Computed properties of Sc3Al3WSe12 (R3)

This crystal was built from Sc3In3WO12 (R3; itself made from In6WO12 by substitution) by replacing In by Al, then replacing O by Se.

Structure relaxed by HSE06 in the program VASP. Also run on that structure: G0W0@r2SCAN (VASP). Relaxed separately: r2SCAN (VASP).

Computing times, on virtual CPUs of a shared AMD EPYC server
Method | k-points | One run
HSE06 (VASP) | 2×2×2 | 8.7 min on 16 CPUs
r2SCAN (VASP) | 3×3×3 | 6.9 min on 2 CPUs
MS2 (VASP) | 3×3×3 | 10 min on 2 CPUs
B1WC (VASP) | 2×2×2 | 4.9 min on 16 CPUs
G0W0@r2SCAN (VASP) | 2×2×2 | 17 min on 16 CPUs
One run is the wall time to compute the 19-atom cell from scratch, at fixed geometry with those k-points, plus any analysis of its bands, orbitals and charges, which differs between methods. Semilocal runs correct the energies, forces and stresses of HSE06 (VASP) for a coarse k-mesh, and a single run's time leaves them out.

The G0W0@r2SCAN k-mesh misses a band edge, which was reached by a step of 0.13 eV along the r2SCAN bands. Spin-orbit coupling is left out of the properties listed below, though the crystal holds W. The HSE06 k-mesh is coarse, which can put its gap about 0.05 eV off. A review of the runs doubts the harmonic-mean hole mass, harmonic-mean electron mass, band gap and volume per atom from PBEsol (VASP) and PET-OMAD-S, as this method may have relaxed the cell to another structure than the given one.

Trigonal, R3 (No. 146, hexagonal axes), with a = 12.244 Å, c = 10.535 Å
Se 9b (0.0846, 0.4118, 0.2598), 9b (0.1951, 0.2010, 0.4017), 9b (0.1899, 0.0735, 0.1311), 9b (0.4952, 0.3170, 0.1949)
Sc 9b (0.0378, 0.5968, 0.3148)
Al 9b (0.2068, 0.0020, 0.3609)
W 3a (0, 0, 0.0103)

Sc has 6 Se at 2.61 to 2.91 Å; Al has 5 Se at 2.45 to 2.62 Å; W has 6 Se at 2.40 to 2.55 Å.

At 0 K, the machine-learned potential PET-OMAD-S finds no imaginary vibration at the zone centre.

Property | HSE06 | G0W0@r2SCAN | r2SCAN
Band gap (eV) | 1.35 | 1.46 | 0.94
Formation energy (eV/atom) | −0.998 | n/a | −1.027
Volume per atom (Å³) | 24.00 | n/a | 24.27
Harmonic-mean electron mass (m_e) | n/a | n/a | 1.676
Harmonic-mean hole mass (m_e) | 1.12 | n/a | n/a

In HSE06 the gap is indirect; the conduction edge is mainly W d and Se p. PBEsol in the program VASP disagrees on the harmonic-mean hole mass, giving 0.78 m_e.